Relaxed structures: MoTe2

Sheets with different numbers of (0001) layers were taken from layered MoTe2, stacked as in the bulk. Each sheet stands free in vacuum, and its atoms and in-plane lattice relaxed.

A sheet of MoTe2 (R3m), 4 layers, relaxed in rev-vdW-DF2 (Quantum ESPRESSO):
12
Lattice="3.5523 0 0 -1.7761 3.0764 0 0 0 37.7551" pbc="T T F"
Te 0 2.051 6.442
Mo 0 0 8.254
Te 0 2.051 10.071
Te 0 0 13.522
Mo 1.776 1.025 15.335
Te 0 0 17.152
Te 1.776 1.025 20.603
Mo 0 2.051 22.416
Te 1.776 1.025 24.233
Te 0 2.051 27.684
Mo 0 0 29.499
Te 0 2.051 31.312
